Relaxed structures: ScVTa2O8

Biaxial strain was applied to ScVTa2O8 in the (001) plane. Positive strain is tensile. Indices refer to the conventional cell of the ordered crystal (P2). The atoms and the rest of the lattice relaxed, so that the only stress is the imposed one.

ScVTa2O8 (P2), -3% biaxial strain in the (001) plane, spin-polarized, relaxed in r2SCAN (VASP):
{"group": "P2", "cell": {"a": 4.582, "b": 5.492, "c": 5.231, "beta": 90.33}, "sites": [["O", "2e", 0.2312, 0.8885, 0.346], ["O", "2e", 0.235, 0.1206, 0.8318], ["O", "2e", 0.2678, 0.3846, 0.322], ["O", "2e", 0.2844, 0.6118, 0.8183], ["Sc", "1a", 0, 0.8377, 0], ["Ta", "1c", 0.5, 0.3263, 0], ["Ta", "1d", 0.5, 0.6679, 0.5], ["V", "1b", 0, 0.1573, 0.5]]}

ScVTa2O8 (P2), -3% biaxial strain in the (001) plane, spin-polarized, relaxed in PBEsol (VASP):
{"group": "P2", "cell": {"a": 4.56, "b": 5.472, "c": 5.2, "beta": 90.4}, "sites": [["O", "2e", 0.2317, 0.1232, 0.8245], ["O", "2e", 0.2344, 0.8904, 0.3447], ["O", "2e", 0.2655, 0.3829, 0.3225], ["O", "2e", 0.2833, 0.6125, 0.8207], ["Sc", "1a", 0, 0.8398, 0], ["Ta", "1c", 0.5, 0.3272, 0], ["Ta", "1d", 0.5, 0.6633, 0.5], ["V", "1b", 0, 0.1518, 0.5]]}

ScVTa2O8 (P2), -1.5% biaxial strain in the (001) plane, spin-polarized, relaxed in r2SCAN (VASP):
{"group": "P2", "cell": {"a": 4.652, "b": 5.577, "c": 5.162, "beta": 90.12}, "sites": [["O", "2e", 0.2318, 0.888, 0.3476], ["O", "2e", 0.2344, 0.1214, 0.8336], ["O", "2e", 0.2703, 0.3851, 0.3248], ["O", "2e", 0.2859, 0.6107, 0.8212], ["Sc", "1a", 0, 0.8366, 0], ["Ta", "1c", 0.5, 0.3243, 0], ["Ta", "1d", 0.5, 0.6705, 0.5], ["V", "1b", 0, 0.1583, 0.5]]}

ScVTa2O8 (P2), -1.5% biaxial strain in the (001) plane, spin-polarized, relaxed in PBEsol (VASP):
{"group": "P2", "cell": {"a": 4.63, "b": 5.557, "c": 5.129, "beta": 90.13}, "sites": [["O", "2e", 0.2312, 0.1238, 0.8268], ["O", "2e", 0.2345, 0.89, 0.3465], ["O", "2e", 0.2682, 0.3836, 0.326], ["O", "2e", 0.2848, 0.611, 0.8238], ["Sc", "1a", 0, 0.8385, 0], ["Ta", "1c", 0.5, 0.325, 0], ["Ta", "1d", 0.5, 0.6664, 0.5], ["V", "1b", 0, 0.1531, 0.5]]}

ScVTa2O8 (P2), +1.5% biaxial strain in the (001) plane, spin-polarized, relaxed in r2SCAN (VASP):
{"group": "P2", "cell": {"a": 4.794, "b": 5.747, "c": 5.026, "beta": 90.11}, "sites": [["O", "2e", 0.2331, 0.8765, 0.6638], ["O", "2e", 0.2337, 0.1134, 0.15], ["O", "2e", 0.2749, 0.6139, 0.1712], ["O", "2e", 0.2885, 0.391, 0.6739], ["Sc", "1b", 0, 0.1669, 0.5], ["Ta", "1c", 0.5, 0.325, 0], ["Ta", "1d", 0.5, 0.6793, 0.5], ["V", "1a", 0, 0.8394, 0]]}

ScVTa2O8 (P2), +1.5% biaxial strain in the (001) plane, spin-polarized, relaxed in PBEsol (VASP):
{"group": "P2", "cell": {"a": 4.771, "b": 5.726, "c": 4.992, "beta": 90.29}, "sites": [["O", "2e", 0.2309, 0.8747, 0.669], ["O", "2e", 0.235, 0.1115, 0.15], ["O", "2e", 0.2727, 0.6152, 0.1686], ["O", "2e", 0.2877, 0.391, 0.6707], ["Sc", "1b", 0, 0.1648, 0.5], ["Ta", "1c", 0.5, 0.3279, 0], ["Ta", "1d", 0.5, 0.6789, 0.5], ["V", "1a", 0, 0.8436, 0]]}

ScVTa2O8 (P2), +3% biaxial strain in the (001) plane, spin-polarized, relaxed in r2SCAN (VASP):
{"group": "P2", "cell": {"a": 4.865, "b": 5.832, "c": 4.961, "beta": 90.13}, "sites": [["O", "2e", 0.2326, 0.8751, 0.6631], ["O", "2e", 0.2347, 0.1144, 0.1492], ["O", "2e", 0.277, 0.6133, 0.17], ["O", "2e", 0.2896, 0.3915, 0.6721], ["Sc", "1b", 0, 0.1696, 0.5], ["Ta", "1c", 0.5, 0.323, 0], ["Ta", "1d", 0.5, 0.6808, 0.5], ["V", "1a", 0, 0.838, 0]]}

ScVTa2O8 (P2), +3% biaxial strain in the (001) plane, spin-polarized, relaxed in PBEsol (VASP):
{"group": "P2", "cell": {"a": 4.842, "b": 5.811, "c": 4.925, "beta": 90.42}, "sites": [["O", "2e", 0.2309, 0.8738, 0.6674], ["O", "2e", 0.2354, 0.1126, 0.1487], ["O", "2e", 0.2747, 0.6147, 0.1666], ["O", "2e", 0.2889, 0.3917, 0.6685], ["Sc", "1b", 0, 0.1672, 0.5], ["Ta", "1c", 0.5, 0.3251, 0], ["Ta", "1d", 0.5, 0.6807, 0.5], ["V", "1a", 0, 0.8414, 0]]}

ScVTa2O8 (P2), +3% biaxial strain in the (001) plane, other dimensions held, spin-polarized, relaxed in r2SCAN (VASP):
{"group": "P2", "cell": {"a": 4.865, "b": 5.832, "c": 5.093, "beta": 90.04}, "sites": [["O", "2e", 0.2329, 0.1179, 0.1481], ["O", "2e", 0.233, 0.8727, 0.6612], ["O", "2e", 0.2787, 0.6166, 0.1717], ["O", "2e", 0.292, 0.3886, 0.6746], ["Sc", "1b", 0, 0.165, 0.5], ["Ta", "1c", 0.5, 0.3261, 0], ["Ta", "1d", 0.5, 0.6771, 0.5], ["V", "1a", 0, 0.84, 0]]}

ScVTa2O8 (P2), +3% biaxial strain in the (001) plane, other dimensions held, spin-polarized, relaxed in PBEsol (VASP):
{"group": "P2", "cell": {"a": 4.842, "b": 5.811, "c": 5.059, "beta": 90.1}, "sites": [["O", "2e", 0.2306, 0.8709, 0.6662], ["O", "2e", 0.2334, 0.1165, 0.1475], ["O", "2e", 0.2772, 0.6181, 0.1695], ["O", "2e", 0.2913, 0.3883, 0.6717], ["Sc", "1b", 0, 0.1626, 0.5], ["Ta", "1c", 0.5, 0.3291, 0], ["Ta", "1d", 0.5, 0.6761, 0.5], ["V", "1a", 0, 0.8447, 0]]}
